Relaxed structures from a DFT study of As on Te's site in Te (P3121)

They can include metastable forms and reference structures, such as a clean host or a free molecule. Learned potentials proposed many of the starting structures, and made any amorphous part.

A periodic cell (AsTe53, charge -1), relaxed in r2SCAN+rVV10:
54
Lattice="-13.4167 0 0 -6.7084 -11.6192 0 -6.7084 3.8731 11.8911" pbc="T T T"
Te -14.027 -8.804 0.011
Te -9.536 -8.797 0.023
Te -16.274 -4.961 0.004
Te -7.317 -4.945 0.017
Te -9.57 -1.061 0.015
Te -5.04 -1.059 0.017
Te -18.533 -9.034 0.144
Te -13.85 -0.987 0.165
Te -16.741 -7.813 2.012
Te -12.245 -7.719 1.986
Te -7.772 -7.715 2.004
Te -14.473 -3.879 1.989
Te -5.533 -3.874 1.99
Te -10.027 -3.771 1.96
As -12.206 0.025 1.999
Te -7.774 0.011 1.983
Te -3.224 0.009 1.991
Te -11.791 -2.592 3.817
Te -13.859 0.994 3.819
Te -13.998 -6.688 3.941
Te -16.214 -2.845 3.946
Te -7.286 -2.828 3.941
Te -5.013 1.042 3.935
Te -9.529 1.05 3.925
Te -18.474 -6.747 3.966
Te -9.544 -6.66 3.952
Te -11.802 -4.801 5.905
Te -13.98 -1.062 5.938
Te -18.48 -1.04 5.949
Te -9.567 -1.047 5.934
Te -18.504 -8.851 5.952
Te -14.01 -8.79 5.957
Te -9.567 -8.771 5.955
Te -20.734 -4.923 5.954
Te -16.234 -4.927 5.967
Te -16.713 -7.758 7.936
Te -21.22 -7.72 7.936
Te -12.232 -7.703 7.927
Te -18.945 -3.858 7.933
Te -14.423 -3.866 7.939
Te -10.071 -3.859 7.936
Te -16.716 0.041 7.93
Te -12.24 -0.012 7.941
Te -7.798 0.004 7.934
Te -22.96 -6.701 9.909
Te -18.448 -6.723 9.897
Te -13.952 -6.698 9.919
Te -11.787 -2.948 9.949
Te -20.703 -2.831 9.891
Te -16.205 -2.844 9.885
Te -13.995 1.035 9.889
Te -9.536 1.013 9.903
Te -18.478 1.087 9.887
Te -18.492 -1.015 11.886

A periodic cell (AsTe116, charge -1), relaxed in r2SCAN+rVV10:
117
Lattice="11.1806 11.6192 5.9455 -11.1806 11.6192 -5.9455 -6.7084 11.6192 11.8911" pbc="T T T"
As -9.941 11.621 -3.963
Te -5.063 8.8 -1.985
Te -7.303 12.666 -1.996
Te -9.533 16.495 -1.966
Te -5.052 16.53 -1.983
Te -5.056 6.735 -0.004
Te -0.581 6.7 0.014
Te -7.297 10.6 -0.016
Te -2.82 10.591 -0.002
Te -9.545 14.423 -0.001
Te -5.062 14.45 -0.01
Te -0.581 14.459 -0.004
Te -11.763 18.335 0.007
Te -7.293 18.332 0.004
Te -2.824 18.331 -0.001
Te -0.438 22.252 0.151
Te 3.419 3.808 2.013
Te -1.035 3.872 1.99
Te 1.198 7.74 1.991
Te -3.274 7.755 1.981
Te -5.517 11.617 1.979
Te -1.046 11.623 1.981
Te 3.439 11.622 1.986
Te -12.233 15.487 1.979
Te -7.764 15.474 1.983
Te -3.285 15.486 1.976
Te 1.19 15.502 1.981
Te -14.477 19.384 1.983
Te -9.99 19.378 1.99
Te -5.509 19.362 1.982
Te -1.035 19.364 1.981
Te 3.415 19.428 1.956
Te -3.208 23.229 1.989
Te 1.628 20.647 3.815
Te -0.441 24.223 3.817
Te -2.828 4.903 3.974
Te -5.066 8.783 3.958
Te -0.583 8.78 3.972
Te 3.891 8.773 3.967
Te -7.298 12.646 3.97
Te -2.827 12.66 3.964
Te 1.65 12.662 3.961
Te 6.134 12.652 3.978
Te -9.528 16.527 3.966
Te -5.061 16.52 3.965
Te -0.592 16.55 3.955
Te 3.866 16.572 3.969
Te -11.776 20.412 3.971
Te -7.287 20.396 3.971
Te -2.817 20.38 3.966
Te -5.021 24.25 3.966
Te -2.824 10.598 5.946
Te 1.661 10.602 5.945
Te -0.586 14.488 5.943
Te 3.876 14.493 5.938
Te -11.758 18.341 5.945
Te 1.633 18.487 5.867
Te -9.525 22.224 5.933
Te -0.551 22.217 5.892
Te -7.29 26.088 5.94
Te -2.819 26.076 5.942
Te -7.29 10.591 5.96
Te 6.162 10.588 5.958
Te -9.515 14.477 5.956
Te -5.064 14.456 5.954
Te 8.368 14.468 5.951
Te -7.284 18.335 5.96
Te -2.821 18.319 5.959
Te -14.013 22.193 5.958
Te -5.042 22.191 5.952
Te -1.048 11.629 7.931
Te 3.445 11.632 7.921
Te -7.727 15.498 7.941
Te 1.192 15.519 7.916
Te 5.666 15.501 7.92
Te -9.985 19.377 7.925
Te -5.502 19.35 7.942
Te -1.027 19.356 7.923
Te 3.4 19.38 7.892
Te -12.232 23.239 7.924
Te -7.745 23.242 7.919
Te -3.251 23.223 7.922
Te 1.203 23.227 7.91
Te -9.987 27.11 7.925
Te -5.496 27.104 7.917
Te -5.507 11.627 7.95
Te -3.31 15.479 7.968
Te -2.83 12.643 9.926
Te 1.651 12.67 9.892
Te -9.523 16.532 9.911
Te -0.592 16.529 9.903
Te 3.886 16.533 9.904
Te -7.282 20.383 9.915
Te -2.811 20.363 9.919
Te 1.645 20.402 9.908
Te -9.524 24.273 9.906
Te -5.035 24.255 9.906
Te -0.574 24.264 9.905
Te -7.285 28.139 9.9
Te -2.819 28.154 9.909
Te -5.076 32.051 9.918
Te -7.266 12.637 9.967
Te -5.076 16.376 9.996
Te -0.588 14.459 11.885
Te -2.832 18.3 11.903
Te 1.645 18.33 11.889
Te 6.121 18.342 11.889
Te -5.048 22.205 11.895
Te -0.571 22.212 11.9
Te -2.81 26.091 11.893
Te -5.064 29.977 11.884
Te -5.081 14.217 12.045
Te -1.039 19.354 13.876
Te 3.421 19.363 13.875
Te 1.207 23.239 13.889
Te -1.05 27.133 13.883
Te 1.647 20.386 15.858

A periodic cell (Te54), relaxed in HSE06:
54
Lattice="-13.4167 0 0 -6.7084 -11.6192 0 -6.7084 3.8731 11.8911" pbc="T T T"
Te -18.477 -8.775 0.011
Te -14.004 -8.775 0.01
Te -9.532 -8.775 0.01
Te -16.24 -4.902 0.011
Te -11.768 -4.902 0.011
Te -7.296 -4.902 0.011
Te -14.004 -1.029 0.011
Te -9.532 -1.029 0.011
Te -5.06 -1.029 0.011
Te -16.74 -7.734 1.989
Te -12.268 -7.734 1.989
Te -7.795 -7.734 1.989
Te -14.503 -3.861 1.989
Te -10.032 -3.861 1.989
Te -5.559 -3.861 1.989
Te -12.268 0.012 1.989
Te -7.795 0.012 1.989
Te -3.323 0.012 1.989
Te -18.451 -6.73 3.945
Te -13.979 -6.73 3.945
Te -9.506 -6.73 3.945
Te -16.215 -2.857 3.945
Te -11.742 -2.857 3.946
Te -7.27 -2.857 3.945
Te -13.979 1.017 3.946
Te -9.506 1.016 3.945
Te -5.034 1.016 3.945
Te -22.949 -8.775 5.957
Te -18.476 -8.775 5.957
Te -14.004 -8.775 5.957
Te -20.713 -4.902 5.957
Te -16.241 -4.902 5.957
Te -11.768 -4.902 5.957
Te -18.477 -1.029 5.957
Te -14.004 -1.029 5.957
Te -9.532 -1.029 5.957
Te -21.212 -7.734 7.935
Te -16.74 -7.734 7.935
Te -12.267 -7.734 7.935
Te -18.976 -3.861 7.935
Te -14.504 -3.861 7.935
Te -10.031 -3.861 7.935
Te -16.74 0.012 7.935
Te -12.267 0.012 7.935
Te -7.795 0.012 7.935
Te -22.923 -6.73 9.891
Te -18.45 -6.73 9.891
Te -13.978 -6.73 9.891
Te -20.687 -2.857 9.891
Te -16.214 -2.857 9.891
Te -11.742 -2.857 9.892
Te -18.451 1.016 9.891
Te -13.978 1.016 9.891
Te -9.506 1.016 9.891

A periodic cell (AsTe53, charge -1), relaxed in HSE06:
54
Lattice="-13.4167 0 0 -6.7084 -11.6192 0 -6.7084 3.8731 11.8911" pbc="T T T"
Te -14.006 -8.77 0.008
Te -9.517 -8.763 0.019
Te -16.258 -4.941 0.008
Te -7.3 -4.913 0.02
Te -9.545 -1.028 0.01
Te -5.021 -1.027 0.021
Te -18.53 -9.019 0.154
Te -13.852 -0.971 0.152
Te -16.776 -7.818 2.012
Te -12.275 -7.723 1.983
Te -7.808 -7.71 2.003
Te -14.512 -3.89 1.981
Te -5.565 -3.876 1.992
Te -10.058 -3.776 1.961
As -12.221 0.02 1.994
Te -7.807 0.01 1.983
Te -3.257 0.008 1.99
Te -11.79 -2.612 3.809
Te -13.854 0.974 3.822
Te -13.986 -6.719 3.94
Te -16.2 -2.877 3.947
Te -7.271 -2.855 3.948
Te -9.509 1.024 3.94
Te -5.001 1.014 3.932
Te -18.46 -6.779 3.97
Te -9.528 -6.683 3.95
Te -9.538 -8.741 5.944
Te -11.79 -4.754 5.894
Te -18.46 -1.007 5.948
Te -13.975 -1.022 5.932
Te -9.549 -1.027 5.944
Te -18.487 -8.826 5.962
Te -13.988 -8.754 5.956
Te -20.714 -4.89 5.959
Te -16.211 -4.899 5.97
Te -16.74 -7.765 7.938
Te -21.242 -7.723 7.934
Te -12.264 -7.69 7.925
Te -18.973 -3.859 7.932
Te -14.454 -3.866 7.939
Te -10.107 -3.858 7.933
Te -16.743 0.042 7.926
Te -12.27 -0.028 7.944
Te -7.821 0.001 7.928
Te -22.949 -6.719 9.901
Te -18.433 -6.75 9.899
Te -13.952 -6.732 9.923
Te -20.689 -2.858 9.887
Te -16.191 -2.868 9.886
Te -13.977 1.001 9.893
Te -9.507 0.987 9.911
Te -18.465 1.065 9.881
Te -11.775 -2.994 9.963
Te -18.473 -0.979 11.882

A periodic cell (AsTe53, net moment 1 μB), relaxed in HSE06:
54
Lattice="-13.4167 0 0 -6.7084 -11.6192 0 -6.7084 3.8731 11.8911" pbc="T T T"
Te -14.01 -8.772 0.004
Te -9.523 -8.756 0.015
Te -16.261 -4.945 0.006
Te -7.307 -4.923 0.019
Te -9.54 -1.024 0.017
Te -5.029 -1.034 0.014
Te -13.872 -0.97 0.146
Te -18.533 -8.998 0.153
Te -16.773 -7.816 2.015
Te -12.283 -7.724 1.978
Te -7.805 -7.709 2.003
Te -14.508 -3.895 1.979
Te -5.572 -3.883 1.991
Te -10.054 -3.785 1.955
As -12.248 0.018 1.983
Te -7.797 0.011 1.988
Te -3.274 0.002 1.982
Te -11.778 -2.624 3.818
Te -13.842 0.981 3.84
Te -13.981 -6.709 3.944
Te -16.198 -2.88 3.945
Te -9.502 1.028 3.939
Te -5.001 1.021 3.944
Te -18.456 -6.767 3.972
Te -9.523 -6.678 3.95
Te -7.267 -2.855 3.954
Te -13.991 -8.762 5.942
Te -9.539 -8.735 5.946
Te -11.79 -4.756 5.895
Te -18.468 -1.012 5.944
Te -13.981 -1.027 5.928
Te -9.544 -1.027 5.944
Te -18.488 -8.818 5.957
Te -20.719 -4.896 5.959
Te -16.211 -4.899 5.967
Te -16.741 -7.772 7.936
Te -21.234 -7.723 7.938
Te -12.274 -7.695 7.914
Te -18.978 -3.863 7.93
Te -14.449 -3.867 7.938
Te -10.101 -3.859 7.933
Te -16.748 0.039 7.916
Te -12.276 -0.032 7.944
Te -7.815 -0.002 7.929
Te -22.937 -6.716 9.903
Te -18.429 -6.746 9.903
Te -13.94 -6.72 9.933
Te -20.689 -2.855 9.889
Te -16.185 -2.864 9.884
Te -13.97 1.006 9.908
Te -9.504 0.984 9.91
Te -18.457 1.063 9.894
Te -11.769 -2.987 9.965
Te -18.476 -0.989 11.881

A periodic cell (AsTe53, charge -1), relaxed in DD-RSH-CAM:
54
Lattice="-13.4167 0 0 -6.7084 -11.6192 0 -6.7084 3.8731 11.8911" pbc="T T T"
Te -14.018 -8.79 0.009
Te -9.53 -8.783 0.02
Te -16.271 -4.958 0.006
Te -7.311 -4.935 0.02
Te -9.559 -1.05 0.01
Te -5.035 -1.048 0.019
Te -18.537 -9.033 0.151
Te -13.862 -0.987 0.154
Te -16.753 -7.816 2.012
Te -12.254 -7.721 1.984
Te -7.786 -7.71 2.003
Te -14.489 -3.887 1.985
Te -5.543 -3.875 1.992
Te -10.036 -3.776 1.961
As -12.21 0.02 1.996
Te -7.787 0.011 1.984
Te -3.237 0.01 1.99
Te -11.793 -2.598 3.811
Te -13.862 0.99 3.821
Te -13.993 -6.698 3.939
Te -16.209 -2.858 3.947
Te -7.279 -2.836 3.946
Te -9.519 1.044 3.935
Te -5.01 1.034 3.933
Te -18.47 -6.759 3.969
Te -9.536 -6.666 3.951
Te -9.555 -8.759 5.95
Te -11.799 -4.784 5.9
Te -18.472 -1.028 5.948
Te -13.983 -1.044 5.936
Te -9.56 -1.043 5.941
Te -18.499 -8.845 5.958
Te -14.001 -8.774 5.956
Te -20.727 -4.91 5.959
Te -16.225 -4.919 5.969
Te -16.72 -7.764 7.939
Te -21.223 -7.721 7.935
Te -12.242 -7.696 7.926
Te -18.953 -3.858 7.933
Te -14.432 -3.865 7.94
Te -10.084 -3.858 7.934
Te -16.723 0.043 7.927
Te -12.249 -0.022 7.945
Te -7.803 0.002 7.93
Te -22.955 -6.704 9.902
Te -18.44 -6.731 9.898
Te -13.958 -6.712 9.919
Te -20.698 -2.839 9.887
Te -16.2 -2.849 9.886
Te -13.987 1.02 9.892
Te -9.521 1.004 9.907
Te -18.472 1.082 9.882
Te -11.783 -2.964 9.956
Te -18.486 -1.001 11.882

A periodic cell (AsTe53, net moment 1 μB), relaxed in DD-RSH-CAM:
54
Lattice="-13.4167 0 0 -6.7084 -11.6192 0 -6.7084 3.8731 11.8911" pbc="T T T"
Te -14.025 -8.797 0.008
Te -9.535 -8.785 0.015
Te -16.272 -4.956 0.001
Te -7.318 -4.946 0.016
Te -9.563 -1.05 0.017
Te -5.044 -1.058 0.013
Te -18.535 -9.019 0.142
Te -13.869 -0.98 0.16
Te -16.755 -7.812 2.008
Te -12.26 -7.721 1.977
Te -7.783 -7.714 2.003
Te -14.482 -3.884 1.984
Te -5.548 -3.879 1.986
Te -10.038 -3.782 1.952
As -12.234 0.019 1.99
Te -7.783 0.01 1.983
Te -3.249 0.004 1.982
Te -11.775 -2.605 3.824
Te -13.849 0.993 3.831
Te -13.985 -6.684 3.946
Te -16.2 -2.855 3.949
Te -9.518 1.049 3.929
Te -5.008 1.04 3.946
Te -18.465 -6.747 3.974
Te -9.533 -6.661 3.955
Te -7.275 -2.835 3.951
Te -14.009 -8.781 5.949
Te -11.801 -4.797 5.907
Te -13.982 -1.05 5.931
Te -18.481 -1.034 5.947
Te -9.556 -1.039 5.936
Te -18.501 -8.843 5.95
Te -9.563 -8.757 5.959
Te -20.734 -4.92 5.957
Te -16.227 -4.921 5.964
Te -16.724 -7.765 7.93
Te -21.223 -7.72 7.94
Te -12.247 -7.71 7.92
Te -18.959 -3.862 7.929
Te -14.427 -3.865 7.938
Te -10.084 -3.861 7.932
Te -16.729 0.038 7.92
Te -12.256 -0.013 7.938
Te -7.801 -0.002 7.931
Te -22.944 -6.705 9.911
Te -18.433 -6.73 9.905
Te -13.941 -6.7 9.931
Te -20.69 -2.833 9.897
Te -16.194 -2.847 9.886
Te -13.981 1.026 9.902
Te -9.524 1.002 9.899
Te -18.464 1.084 9.897
Te -11.774 -2.943 9.957
Te -18.49 -1.011 11.881
